Relaxed structures: HgF2

In HgF2, every Hg atom was replaced by Cd, Ba or Pb. Each began in the structure of HgF2, and the atoms and the lattice relaxed within its symmetry.

HgF2 (Fm-3m), relaxed in PBE (Quantum ESPRESSO):
{"group": "Fm-3m", "cell": {"a": 5.651}, "sites": [["F", "8c", 0.25, 0.25, 0.25], ["Hg", "4a", 0, 0, 0]]}

CdF2 (Fm-3m), held on the lattice of HgF2, relaxed in PBE (Quantum ESPRESSO):
{"group": "Fm-3m", "cell": {"a": 5.651}, "sites": [["Cd", "4a", 0, 0, 0], ["F", "8c", 0.25, 0.25, 0.25]]}
